Cubic TaCoCu4 from first principles

This crystal was derived from NbIrCu4 (F-43m) by replacing Ir by Co, then replacing Nb by Ta.

Method
We optimised the atoms and lattice with plane-wave PBEsol in our DFT code, keeping the symmetry. For comparison we relaxed it with the hybrid HSE06 (our DFT code) and the machine-learned potential MACE-MPA-0.

Computing times, on virtual CPUs of a shared AMD EPYC server
Method | k-points | One run
PBEsol (our DFT code) | 10×10×10 | 29 s on 1 CPU
rMS-RPBEl (VASP) | 10×10×10 | not given
r2SCAN (Quantum ESPRESSO) | 10×10×10 | not given
HSE06 (our DFT code) | 8×8×8 | 84 s on 6 CPUs
RPA@r2SCAN (VASP) | n/a | not given
MACE-MPA-0 | n/a | under 1 s on 1 CPU
One run is the wall time to compute the 6-atom cell from scratch, at fixed geometry with those k-points, plus any analysis of its bands, orbitals and charges, which differs between methods. The RPA's time for a cell covers about twenty starts of its program, on the primitive cell and several k-meshes, which count as one run.

The properties listed below are for a state with no moment on Co. HSE06 tends to make a metal's bands too wide and its moments too large, so a GGA is often nearer to measurement. The density of states is a broadened average over interpolated bands, and can be 20% or more from the value at the Fermi level itself.

Properties
Formation energy (eV/atom): PBEsol gives 0.066, HSE06 gives 0.286, MACE-MPA-0 gives 0.086
Volume per atom (Å³): PBEsol gives 12.05, HSE06 gives 12.33, MACE-MPA-0 gives 12.30
Bulk modulus (GPa): MACE-MPA-0 gives 194
Density of states at E_F (states/eV per atom): PBEsol gives 0.41, HSE06 gives 0.13

It has no band gap in PBEsol. It has none in HSE06 either.

Stability
At 0 K, MACE-MPA-0 finds no imaginary vibration in a supercell of 48 atoms. In PBEsol it is unstable against its elements. The RPA's numerical error is about 5 meV per atom in a crystal with a clear gap and 15 in one without, or at times three times that, so it doesn't resolve smaller differences. Its formation energies count from magnetic elements whose own energies can be 0.1 to 0.2 eV per atom off. In RPA@r2SCAN (VASP), at the PBEsol geometry and so with some strain energy, this crystal's formation energy from the elements is 0.104 eV/atom.

Structure
The crystal is cubic (F-43m). Its primitive cell in fractional coordinates:
a, b, c = 4.676, 4.676, 4.676 Å; α, β, γ = 60°, 60°, 60°
Cu 0.3755 0.8734 0.3755
Cu 0.3755 0.3755 0.8734
Cu 0.3755 0.3755 0.3755
Cu 0.8734 0.3755 0.3755
Ta 0 0 0
Co 0.75 0.75 0.75